Relaxed structures: Na4Cl3Br

The amount of Se in strained Na4Cl3Br was varied, by putting it in place of one Cl atom (site 1 of 2) in cells of 32 and 16 atoms. In each cell the atoms and the lattice normal to the strained plane relaxed.

Na4Cl3Br (Immm), under -0.75% of biaxial strain in the (100) plane, relaxed in PBE (GPAW):
{"group": "Immm", "cell": {"a": 5.738, "b": 5.802, "c": 11.448}, "sites": [["Br", "2a", 0, 0, 0], ["Cl", "2c", 0, 0, 0.5], ["Cl", "4j", 0, 0.5, 0.2499], ["Na", "2b", 0, 0.5, 0.5], ["Na", "2d", 0, 0.5, 0], ["Na", "4i", 0, 0, 0.2577]]}

Na4Cl3Br (Immm), under -0.75% of biaxial strain in the (100) plane, relaxed in PBEsol (SIESTA):
{"group": "Immm", "cell": {"a": 5.7, "b": 5.738, "c": 11.448}, "sites": [["Br", "2a", 0, 0, 0], ["Cl", "2c", 0, 0, 0.5], ["Cl", "4j", 0, 0.5, 0.25], ["Na", "2b", 0, 0.5, 0.5], ["Na", "2d", 0, 0.5, 0], ["Na", "4i", 0, 0, 0.2578]]}

Se substituting for Cl (site 1 of 2) in Na4Cl3Br (Immm), under -0.75% of biaxial strain in the (100) plane, 8.33% Se, spin-polarized, relaxed in PBE (GPAW):
{"group": "Fmmm", "cell": {"a": 11.476, "b": 11.706, "c": 22.896}, "sites": [["Br", "8e", 0.25, 0.25, 0], ["Br", "8i", 0, 0, 0.2498], ["Cl", "4b", 0, 0, 0.5], ["Cl", "8f", 0.25, 0.25, 0.25], ["Cl", "16m", 0, 0.248, 0.3749], ["Cl", "16n", 0.2465, 0, 0.3738], ["Na", "8c", 0, 0.25, 0.25], ["Na", "8d", 0.25, 0, 0.25], ["Na", "8g", 0.2451, 0, 0.5], ["Na", "8h", 0, 0.2376, 0.5], ["Na", "8i", 0, 0, 0.1243], ["Na", "8i", 0, 0, 0.3772], ["Na", "16j", 0.25, 0.25, 0.1292], ["Se", "4a", 0, 0, 0]]}

Se substituting for Cl (site 1 of 2) in Na4Cl3Br (Immm), under -0.75% of biaxial strain in the (100) plane, 16.7% Se, spin-polarized, relaxed in PBE (GPAW):
16
Lattice="2.8498 5.7241 -2.9312 -2.8498 5.7241 2.9312 5.7722 0 5.9373" pbc="T T T"
Br 0 0 0
Na 0 2.882 0
Se 0 5.724 0
Na 2.929 5.724 0.046
Na 0 8.566 0
Na 5.736 5.724 2.846
Cl 2.886 0 2.969
Na 2.886 2.804 2.969
Cl 0.052 2.885 2.976
Cl 5.72 2.885 2.962
Br 2.886 5.724 2.969
Cl 0.052 8.563 2.976
Na 2.886 8.644 2.969
Cl 5.72 8.563 2.962
Na 0.037 5.724 3.092
Na 2.843 5.724 5.891
